Computed properties of Co2CuAl2 (R-3m)

The starting structure is that of Al (Fm-3m), with 1/5 of the Al replaced by Cu and 2/5 of the Al replaced by Co in one ordered arrangement.

How was it computed?
PBE: plane-wave DFT (Quantum ESPRESSO), gave the structure
PET-OMat-S: machine-learned potential, relaxed for itself
PBEsol: plane-wave DFT (VASP), at the PBE geometry

Computing times, on virtual CPUs of a shared server
Method | k-points | One run
PBE (Quantum ESPRESSO) | 15×15×15 | 3.2 min on 16 CPUs
PBEsol (VASP) | 15×15×15 | not given
PET-OMat-S | n/a | under 1 s on 1 CPU
One run is the wall time to compute the 5-atom cell from scratch, at fixed geometry with those k-points, plus any analysis of its bands, orbitals and charges, which differs between methods.

Bulk Co2CuAl2 was computed with parallel spins. At its relaxed geometry under PBE, one antiparallel start ends about 35 meV per magnetic atom higher, and no other order was tried. The k-mesh alone can make changes of about 3% in the density of states, so its trend here is hardly resolved.

Where are the atoms?
{"space_group": "R-3m (No. 166, hexagonal axes)", "abc_angstrom": [2.685, 2.685, 30.64], "angles": [90, 90, 120], "sites": [["Al", "6c", 0, 0, 0.2056], ["Co", "6c", 0, 0, 0.3987], ["Cu", "3a", 0, 0, 0]]}

What does the calculation predict?
Property | Method and value
Formation energy (eV/atom) | PBE gives 0.043, PET-OMat-S gives 0.016
Spin moment per atom (μB) | PBE gives 0.51, PBEsol gives 0.42
Volume per atom (Å³) | PBE gives 12.75, PET-OMat-S gives 12.66
Bulk modulus (GPa) | PET-OMat-S gives 131

It has no band gap in PBE, and the states at the Fermi level are mainly Co d. In VASP, PBE gives a spin moment per atom of 0.41 μB. The force field EAM disagrees on the bulk modulus, giving 89 GPa.

What is known of its stability?
At 0 K, PET-OMat-S finds no imaginary vibration in a supercell of 80 atoms. In PBE it is unstable against its elements.